Computed properties of LaGeAl3 (I4mm)

LaGeAl3 was modelled from LaGaAl3 (I4mm) by replacing Ga by Ge.

Method
Our DFT code relaxed the cell in r2SCAN, with our DFT code's soft PAW datasets, plane waves to 500 eV, Gaussian smearing of 0.1 eV. A copy was also relaxed with the hybrid HSE06 (our DFT code).

Computing times, on virtual CPUs of a shared AMD EPYC server
Method | k-points | One run
r2SCAN (our DFT code) | 9×9×9 | 34 s on 1 CPU
r2SCAN+SOC (our DFT code) | 9×9×9 | 65 s on 1 CPU
OFR2 (VASP) | 9×9×9 | not given
HSE06 (our DFT code) | 7×7×7 | 65 s on 2 CPUs
One run is the wall time to compute the 5-atom cell from scratch, at fixed geometry with those k-points, plus any analysis of its bands, orbitals and charges, which differs between methods.

The plasma energy is the unscreened one, from the bands' slopes on the Fermi surface, which was sampled on a fine grid of its own, and not on the k-mesh. It is not the plasmon's energy, which is shifted by transitions between bands. Among metals that have been measured, Drude fits to optical data mostly come within 10% of such values for simple and noble metals. They are up to about 40% lower for transition metals and their compounds, and lower still for strongly correlated ones. The mean over directions is a root mean square. The resistivity is only the part that phonons cause in a perfect, ordered crystal, by the Boltzmann equation with harmonic phonons and no thermal expansion. In tests, half of 74 compounds measured 1.1 to 2 times r2SCAN's value, or 1.2 to 2.1 times PBEsol's, in part from their defects. A quarter measured more, carbides often several times as much, and a few about a third less than was computed. The mean over directions is the inverse of the mean conductivity, and is near a polycrystal's value. HSE06 tends to make a metal's bands too wide and its moments too large, so a GGA is often nearer to measurement.

Structure
The crystal is tetragonal (I4mm). Its primitive cell in extended XYZ format, in Å:
5
Lattice="0 -4.2803 0 -4.2803 0 0 2.1402 -2.1402 -5.651" pbc="T T T"
Al 0 -4.28 -4.311
Al -2.14 -4.28 -2.83
Al 0 -2.14 -2.83
Ge -2.14 -2.14 -1.242
La 0 -4.28 -0.013

Stability
At 0 K, r2SCAN finds no imaginary vibration in a supercell of 135 atoms.

Properties
Property | Method and value
Formation energy (eV/atom) | r2SCAN gives −0.430, HSE06 gives −0.444
Volume per atom (Å³) | r2SCAN gives 20.71, HSE06 gives 20.65
Resistivity from phonons at 300 K (mean over directions), in μΩ cm | r2SCAN gives 22.3
Drude plasma energy (mean over directions), in eV | r2SCAN gives 4.66

It has no band gap in r2SCAN. It has none in HSE06 either.